Relaxed structures: YRu2Cd3

Hydrostatic pressure was applied to YRu2Cd3. The atoms and the lattice relaxed at each pressure.

YRu2Cd3 (P6/mmm), unstable to distortion according to a learned potential, relaxed in SG4 (VASP):
{"group": "P6/mmm", "cell": {"a": 5.423, "c": 4.599}, "sites": [["Cd", "3g", 0, 0.5, 0.5], ["Ru", "2c", "1/3", "2/3", 0], ["Y", "1a", 0, 0, 0]]}

YRu2Cd3 (P6/mmm), unstable to distortion according to a learned potential, relaxed in r2SCAN+D3(BJ) (our DFT code):
{"group": "P6/mmm", "cell": {"a": 5.43, "c": 4.598}, "sites": [["Cd", "3g", 0, 0.5, 0.5], ["Ru", "2c", "1/3", "2/3", 0], ["Y", "1a", 0, 0, 0]]}

YRu2Cd3 (P6/mmm), unstable to distortion according to a learned potential, relaxed in HISS (our DFT code):
{"group": "P6/mmm", "cell": {"a": 5.451, "c": 4.609}, "sites": [["Cd", "3g", 0, 0.5, 0.5], ["Ru", "2c", "1/3", "2/3", 0], ["Y", "1a", 0, 0, 0]]}

YRu2Cd3 (P6/mmm), at 5 GPa, relaxed in r2SCAN (our DFT code):
{"group": "P6/mmm", "cell": {"a": 5.382, "c": 4.571}, "sites": [["Cd", "3g", 0, 0.5, 0.5], ["Ru", "2c", "1/3", "2/3", 0], ["Y", "1a", 0, 0, 0]]}

YRu2Cd3 (P6/mmm), at 5 GPa, relaxed in PBEsol (our DFT code):
{"group": "P6/mmm", "cell": {"a": 5.334, "c": 4.547}, "sites": [["Cd", "3g", 0, 0.5, 0.5], ["Ru", "2c", "1/3", "2/3", 0], ["Y", "1a", 0, 0, 0]]}

YRu2Cd3 (P6/mmm), at 5 GPa, relaxed in SG4 (VASP):
{"group": "P6/mmm", "cell": {"a": 5.344, "c": 4.558}, "sites": [["Cd", "3g", 0, 0.5, 0.5], ["Ru", "2c", "1/3", "2/3", 0], ["Y", "1a", 0, 0, 0]]}

YRu2Cd3 (P6/mmm), at 5 GPa, relaxed in r2SCAN+D3(BJ) (our DFT code):
{"group": "P6/mmm", "cell": {"a": 5.352, "c": 4.556}, "sites": [["Cd", "3g", 0, 0.5, 0.5], ["Ru", "2c", "1/3", "2/3", 0], ["Y", "1a", 0, 0, 0]]}

YRu2Cd3 (P6/mmm), at 5 GPa, relaxed in HISS (our DFT code):
{"group": "P6/mmm", "cell": {"a": 5.369, "c": 4.567}, "sites": [["Cd", "3g", 0, 0.5, 0.5], ["Ru", "2c", "1/3", "2/3", 0], ["Y", "1a", 0, 0, 0]]}

YRu2Cd3 (P6/mmm), at 5 GPa, relaxed in HSE06 (our DFT code):
{"group": "P6/mmm", "cell": {"a": 5.378, "c": 4.577}, "sites": [["Cd", "3g", 0, 0.5, 0.5], ["Ru", "2c", "1/3", "2/3", 0], ["Y", "1a", 0, 0, 0]]}

YRu2Cd3 (P6/mmm), at 10 GPa, relaxed in r2SCAN (our DFT code):
{"group": "P6/mmm", "cell": {"a": 5.313, "c": 4.535}, "sites": [["Cd", "3g", 0, 0.5, 0.5], ["Ru", "2c", "1/3", "2/3", 0], ["Y", "1a", 0, 0, 0]]}

YRu2Cd3 (P6/mmm), at 10 GPa, relaxed in PBEsol (our DFT code):
{"group": "P6/mmm", "cell": {"a": 5.269, "c": 4.511}, "sites": [["Cd", "3g", 0, 0.5, 0.5], ["Ru", "2c", "1/3", "2/3", 0], ["Y", "1a", 0, 0, 0]]}

YRu2Cd3 (P6/mmm), at 10 GPa, relaxed in SG4 (VASP):
{"group": "P6/mmm", "cell": {"a": 5.279, "c": 4.523}, "sites": [["Cd", "3g", 0, 0.5, 0.5], ["Ru", "2c", "1/3", "2/3", 0], ["Y", "1a", 0, 0, 0]]}

YRu2Cd3 (P6/mmm), at 10 GPa, relaxed in r2SCAN+D3(BJ) (our DFT code):
{"group": "P6/mmm", "cell": {"a": 5.286, "c": 4.521}, "sites": [["Cd", "3g", 0, 0.5, 0.5], ["Ru", "2c", "1/3", "2/3", 0], ["Y", "1a", 0, 0, 0]]}

YRu2Cd3 (P6/mmm), at 10 GPa, relaxed in HISS (our DFT code):
{"group": "P6/mmm", "cell": {"a": 5.3, "c": 4.532}, "sites": [["Cd", "3g", 0, 0.5, 0.5], ["Ru", "2c", "1/3", "2/3", 0], ["Y", "1a", 0, 0, 0]]}

YRu2Cd3 (P6/mmm), at 10 GPa, relaxed in HSE06 (our DFT code):
{"group": "P6/mmm", "cell": {"a": 5.309, "c": 4.539}, "sites": [["Cd", "3g", 0, 0.5, 0.5], ["Ru", "2c", "1/3", "2/3", 0], ["Y", "1a", 0, 0, 0]]}

YRu2Cd3 (P6/mmm), at 15 GPa, relaxed in r2SCAN (our DFT code):
{"group": "P6/mmm", "cell": {"a": 5.254, "c": 4.503}, "sites": [["Cd", "3g", 0, 0.5, 0.5], ["Ru", "2c", "1/3", "2/3", 0], ["Y", "1a", 0, 0, 0]]}

YRu2Cd3 (P6/mmm), at 15 GPa, relaxed in PBEsol (our DFT code):
{"group": "P6/mmm", "cell": {"a": 5.213, "c": 4.48}, "sites": [["Cd", "3g", 0, 0.5, 0.5], ["Ru", "2c", "1/3", "2/3", 0], ["Y", "1a", 0, 0, 0]]}

YRu2Cd3 (P6/mmm), at 15 GPa, relaxed in SG4 (VASP):
{"group": "P6/mmm", "cell": {"a": 5.223, "c": 4.492}, "sites": [["Cd", "3g", 0, 0.5, 0.5], ["Ru", "2c", "1/3", "2/3", 0], ["Y", "1a", 0, 0, 0]]}

YRu2Cd3 (P6/mmm), at 15 GPa, relaxed in r2SCAN+D3(BJ) (our DFT code):
{"group": "P6/mmm", "cell": {"a": 5.229, "c": 4.49}, "sites": [["Cd", "3g", 0, 0.5, 0.5], ["Ru", "2c", "1/3", "2/3", 0], ["Y", "1a", 0, 0, 0]]}

YRu2Cd3 (P6/mmm), at 15 GPa, relaxed in HISS (our DFT code):
{"group": "P6/mmm", "cell": {"a": 5.242, "c": 4.502}, "sites": [["Cd", "3g", 0, 0.5, 0.5], ["Ru", "2c", "1/3", "2/3", 0], ["Y", "1a", 0, 0, 0]]}

YRu2Cd3 (P6/mmm), at 15 GPa, relaxed in HSE06 (our DFT code):
{"group": "P6/mmm", "cell": {"a": 5.249, "c": 4.507}, "sites": [["Cd", "3g", 0, 0.5, 0.5], ["Ru", "2c", "1/3", "2/3", 0], ["Y", "1a", 0, 0, 0]]}

YRu2Cd3 (P6/mmm), at 20 GPa, relaxed in r2SCAN (our DFT code):
{"group": "P6/mmm", "cell": {"a": 5.202, "c": 4.475}, "sites": [["Cd", "3g", 0, 0.5, 0.5], ["Ru", "2c", "1/3", "2/3", 0], ["Y", "1a", 0, 0, 0]]}

YRu2Cd3 (P6/mmm), at 20 GPa, relaxed in PBEsol (our DFT code):
{"group": "P6/mmm", "cell": {"a": 5.163, "c": 4.453}, "sites": [["Cd", "3g", 0, 0.5, 0.5], ["Ru", "2c", "1/3", "2/3", 0], ["Y", "1a", 0, 0, 0]]}

YRu2Cd3 (P6/mmm), at 20 GPa, relaxed in SG4 (VASP):
{"group": "P6/mmm", "cell": {"a": 5.174, "c": 4.464}, "sites": [["Cd", "3g", 0, 0.5, 0.5], ["Ru", "2c", "1/3", "2/3", 0], ["Y", "1a", 0, 0, 0]]}

YRu2Cd3 (P6/mmm), at 20 GPa, relaxed in r2SCAN+D3(BJ) (our DFT code):
{"group": "P6/mmm", "cell": {"a": 5.179, "c": 4.462}, "sites": [["Cd", "3g", 0, 0.5, 0.5], ["Ru", "2c", "1/3", "2/3", 0], ["Y", "1a", 0, 0, 0]]}

YRu2Cd3 (P6/mmm), at 20 GPa, relaxed in HISS (our DFT code):
{"group": "P6/mmm", "cell": {"a": 5.19, "c": 4.475}, "sites": [["Cd", "3g", 0, 0.5, 0.5], ["Ru", "2c", "1/3", "2/3", 0], ["Y", "1a", 0, 0, 0]]}

YRu2Cd3 (P6/mmm), at 20 GPa, relaxed in HSE06 (our DFT code):
{"group": "P6/mmm", "cell": {"a": 5.197, "c": 4.478}, "sites": [["Cd", "3g", 0, 0.5, 0.5], ["Ru", "2c", "1/3", "2/3", 0], ["Y", "1a", 0, 0, 0]]}
